Crystal record: C10Br8N2 (P21/c)

This crystal was derived from C10H8N2 (P21/c) by replacing H by Br.

r2SCAN+D3(BJ): meta-GGA DFT (our DFT code), gave the structure
G0W0@r2SCAN: many-body GW (VASP), at the r2SCAN+D3(BJ) geometry

Computing times, on virtual CPUs of a shared AMD EPYC server
Method | k-points | One run
r2SCAN+D3(BJ) (our DFT code) | 4×2×2 | 94 s on 2 CPUs
r2SCAN+D3(BJ) (VASP) | 4×2×2 | not given
MS-PBEl (VASP) | 4×2×2 | not given
r2SCAN+rVV10+SOC (our DFT code) | 4×2×2 | 54 s on 8 CPUs
DD-r2SCANH (VASP) | 2×1×1 | not given
HSE06+D3(BJ) (our DFT code) | 3×2×2 | 2.1 min on 4 CPUs
G0W0@r2SCAN (VASP) | 2×1×1 | not given
evGW0@r2SCAN (VASP) | 2×1×1 | not given
One run is the wall time to compute the 40-atom cell from scratch, at fixed geometry with those k-points, plus any analysis of its bands, orbitals and charges, which differs between methods. One run of DD-r2SCANH (VASP) leaves out the run for its permittivity. Semilocal runs correct the energies, forces and stresses of HSE06+D3(BJ) (our DFT code) for a coarse k-mesh, and a single run's time leaves them out.

An atom moved by 2.3 Å as the cell relaxed, so its bonds may not be those that it was built with. The cell's proportions changed by 41% as it relaxed. The G0W0@r2SCAN k-mesh misses a band edge, which was reached by a step of 0.11 eV along the r2SCAN+D3(BJ) bands. The formation energy's elemental references include the Br2 molecule and diamond-cubic C.

data_C10Br8N2
_symmetry_space_group_name_H-M 'P21/c'
_symmetry_Int_Tables_number 14
_cell_length_a 6.068
_cell_length_b 10.686
_cell_length_c 12.837
_cell_angle_alpha 90
_cell_angle_beta 92.88
_cell_angle_gamma 90
loop_
_atom_site_label
_atom_site_fract_x
_atom_site_fract_y
_atom_site_fract_z
Br1 0.0607 0.4481 0.3483
Br2 0.2081 0.1643 0.359
Br3 0.3353 0.643 0.0334
Br4 0.226 0.3216 0.1037
C1 0.3266 0.4669 0.4296
C2 0.5913 0.0903 0.0642
C3 0.3806 0.2298 0.4797
C4 0.4259 0.3705 0.489
C5 0.7338 0.2424 0.2036
N1 0.6741 0.1729 0.1372

Band gap (eV): r2SCAN+D3(BJ) gives 2.54, G0W0@r2SCAN gives 4.51
Formation energy (eV/atom): r2SCAN+D3(BJ) gives 0.332
Volume per atom (Å³): r2SCAN+D3(BJ) gives 20.78

In r2SCAN+D3(BJ) the gap is indirect; the valence edge is mainly Br p; the conduction edge is mainly C p. The self-consistent evGW0@r2SCAN in the program VASP gives a band gap of 4.78 eV. Local-orbital LDA in the program CP2K disagrees on the volume per atom, giving 19.16 Å³.

At 0 K, rVV10 in our DFT code finds no imaginary vibration at the zone centre. In r2SCAN+D3(BJ) it is unstable against its elements.